Relaxed structures: Sn6AsTe3S2

In Sn6AsTe3S2, one Sn atom in 18 (site 1 of 2) was replaced by Ti, Ga or Bi. All runs used one cell of 36 atoms, in which the atoms and the lattice relaxed.

Sn6AsTe3S2 (C2/m), relaxed in PBEsol:
{"group": "C2/m", "cell": {"a": 7.332, "b": 12.726, "c": 7.358, "beta": 109.52}, "sites": [["As", "2a", 0, 0, 0], ["S", "4g", 0, 0.3315, 0], ["Sn", "4i", 0.2434, 0.5, 0.224], ["Sn", "8j", 0.2401, 0.166, 0.2224], ["Te", "2d", 0, 0.5, 0.5], ["Te", "4h", 0, 0.1643, 0.5]]}

Ti substituting for Sn (site 1 of 2) in Sn6AsTe3S2 (C2/m), 1 in 18, relaxed in PBEsol:
36
Lattice="-1.2207 -6.3715 -6.9 -1.2207 6.3715 -6.9 9.8274 0 -6.9042" pbc="T T T"
As 7.385 0 -20.699
Te 2.466 0 -17.233
Te 6.226 -1.93 -17.086
Te 6.226 1.93 -17.086
Sn 7.398 -4.264 -15.398
Sn 3.759 -2.136 -15.38
Sn -0.003 0 -15.373
Sn 3.759 2.136 -15.38
Sn 7.398 4.264 -15.398
Ti 7.226 0 -15.181
S 8.343 -1.753 -14.037
S 8.343 1.753 -14.037
As 5.069 0 -13.823
S 4.925 -4.178 -13.749
S 1.219 -2.07 -13.733
S 1.219 2.07 -13.733
S 4.925 4.178 -13.749
Sn 6.223 -2.107 -12.349
Sn 6.223 2.107 -12.349
Sn 2.45 0 -12.242
Te 3.695 -2.107 -10.3
Te -0.159 0 -10.264
Te 7.373 0 -10.274
Te 3.695 2.107 -10.3
Sn 1.332 -2.138 -8.464
Sn 1.332 2.138 -8.464
Sn 4.914 0 -8.431
As 2.426 0 -6.91
Sn 0.087 -4.332 -5.36
Sn 3.706 -2.095 -5.385
Sn 0.014 0 -5.422
Sn 7.406 0 -5.364
Sn 3.706 2.095 -5.385
Sn 0.087 4.332 -5.36
Te 1.207 -2.11 -3.467
Te 1.207 2.11 -3.467

Ga substituting for Sn (site 1 of 2) in Sn6AsTe3S2 (C2/m), 1 in 18, relaxed in PBEsol:
36
Lattice="-1.223 -6.3505 -6.8875 -1.223 6.3505 -6.8875 9.7455 0 -6.8728" pbc="T T T"
Te 6.111 -2.041 -17.166
Te 6.111 2.041 -17.166
Sn 7.309 -4.22 -15.295
Sn 3.683 -2.09 -15.289
Sn -0.015 0 -15.307
Ga 7.245 0 -15.304
Sn 3.683 2.09 -15.289
Sn 7.309 4.22 -15.295
S 4.867 -4.19 -13.762
S 8.501 -2.1 -13.777
As 4.974 0 -13.786
S 8.501 2.1 -13.777
S 4.867 4.19 -13.762
Sn 6.122 -2.13 -12.218
Sn 2.445 0 -12.209
Sn 6.122 2.13 -12.218
Te 3.654 -2.097 -10.318
Te -0.102 0 -10.283
Te 7.315 0 -10.304
Te 3.654 2.097 -10.318
Sn 1.199 -2.095 -8.448
Sn 4.851 0 -8.43
Sn 1.199 2.095 -8.448
S 2.414 -4.212 -6.87
As 2.423 0 -6.89
As 9.743 0 -6.874
S 2.414 4.212 -6.87
Sn -0.011 -4.218 -5.377
Sn 3.643 -2.117 -5.36
Sn -0.027 0 -5.397
Sn 3.643 2.117 -5.36
Sn -0.011 4.218 -5.377
Sn 7.334 0 -5.317
Te 1.209 -2.078 -3.449
Te 4.867 0 -3.436
Te 1.209 2.078 -3.449

Bi substituting for Sn (site 1 of 2) in Sn6AsTe3S2 (C2/m), 1 in 18, relaxed in PBEsol:
36
Lattice="-1.2177 -6.3644 -6.9632 -1.2177 6.3644 -6.9632 9.8179 0 -6.97" pbc="T T T"
Te 2.492 0 -17.402
Sn 7.365 -4.269 -15.473
Sn 3.646 -2.134 -15.479
Sn -0.022 0 -15.498
Bi 7.29 0 -15.516
Sn 3.646 2.134 -15.479
Sn 7.365 4.269 -15.473
S 4.959 -4.226 -13.925
S 1.289 -2.13 -13.931
As -2.427 0 -13.919
As 4.912 0 -13.927
S 1.289 2.13 -13.931
S 4.959 4.226 -13.925
Sn 6.088 -2.096 -12.386
Sn 2.427 0 -12.376
Sn 6.088 2.096 -12.386
Te 7.376 -4.249 -10.462
Te 3.706 -2.092 -10.454
Te 0.049 0 -10.47
Te 3.706 2.092 -10.454
Te 7.376 4.249 -10.462
Te 7.39 0 -10.447
Sn 1.22 -2.115 -8.498
Sn 4.885 0 -8.534
Sn 1.22 2.115 -8.498
S -1.182 -2.125 -6.976
As 2.472 0 -6.973
S -1.182 2.125 -6.976
Sn -0.021 -4.254 -5.406
Sn 3.656 -2.1 -5.406
Sn 0.019 0 -5.398
Sn 7.353 0 -5.43
Sn 3.656 2.1 -5.406
Sn -0.021 4.254 -5.406
Te 1.248 -2.099 -3.485
Te 1.248 2.099 -3.485
